Relaxed structures: MgCdZn4O6

Shear strain was applied to MgCdZn4O6 between [001] and [010]. The strain is the decrease of the right angle between them, in hundredths of a radian. Indices refer to the conventional cell of the ordered crystal (Cm). Only the atoms relaxed in the strained cells.

MgCdZn4O6 (Cm), relaxed in PBEsol:
{"group": "Cm", "cell": {"a": 17.201, "b": 3.283, "c": 5.283, "beta": 90.52}, "sites": [["Cd", "2a", 0.2814, 0.5, 0.5026], ["Mg", "2a", 0.2189, 0, 0.0023], ["O", "2a", 0.0557, 0.5, 0.3725], ["O", "2a", 0.1089, 0, 0.8769], ["O", "2a", 0.211, 0, 0.3708], ["O", "2a", 0.2783, 0.5, 0.9182], ["O", "2a", 0.4, 0.5, 0.3705], ["O", "2a", 0.4446, 0, 0.8742], ["Zn", "2a", 0.0546, 0.5, 0.9971], ["Zn", "2a", 0.1061, 0, 0.5012], ["Zn", "2a", 0.3914, 0.5, 0.9964], ["Zn", "2a", 0.4493, 0, 0.4992]]}

MgCdZn4O6 (Cm), +1.8% shear strain between [001] and [010], relaxed in PBEsol:
12
Lattice="0.0295 3.2827 0.0003 5.283 0.0476 0.0002 -0.092 -1.6415 -8.6002" pbc="T T T"
Zn -0.053 0.003 -7.661
O 3.246 0.025 -7.642
Zn 2.589 1.671 -6.775
O 0.605 1.639 -6.727
O 3.294 1.674 -4.971
Mg 5.242 1.692 -4.834
O 0.398 -0.001 -3.813
Cd 2.594 0.04 -3.761
Zn 0.002 0.001 -1.868
O 3.31 0.022 -1.721
O 0.671 1.638 -0.953
Zn 2.653 1.668 -0.872

MgCdZn4O6 (Cm), +3.6% shear strain between [001] and [010], relaxed in PBEsol:
12
Lattice="0.0591 3.2827 0.0003 5.283 0.0951 0.0002 -0.1068 -1.6422 -8.6002" pbc="T T T"
Zn -0.053 0.005 -7.66
O 3.247 0.049 -7.643
Zn 2.604 1.7 -6.776
O 0.62 1.636 -6.726
O 3.308 1.708 -4.972
Mg 5.256 1.743 -4.834
O 0.398 -0.001 -3.813
Cd 2.593 0.082 -3.761
Zn 0.003 0.001 -1.868
O 3.311 0.041 -1.721
O 0.686 1.634 -0.953
Zn 2.668 1.694 -0.872

MgCdZn4O6 (Cm), +5.4% shear strain between [001] and [010], relaxed in PBEsol:
12
Lattice="0.0886 3.2827 0.0003 5.283 0.1427 0.0002 -0.1215 -1.6429 -8.6002" pbc="T T T"
Zn -0.053 0.007 -7.66
O 3.247 0.073 -7.643
Zn 2.618 1.729 -6.776
O 0.635 1.634 -6.725
O 3.323 1.741 -4.972
Mg 5.27 1.794 -4.834
O 0.399 -0.001 -3.812
Cd 2.592 0.123 -3.761
Zn 0.003 0.002 -1.868
O 3.311 0.062 -1.723
O 0.702 1.63 -0.952
Zn 2.683 1.72 -0.873
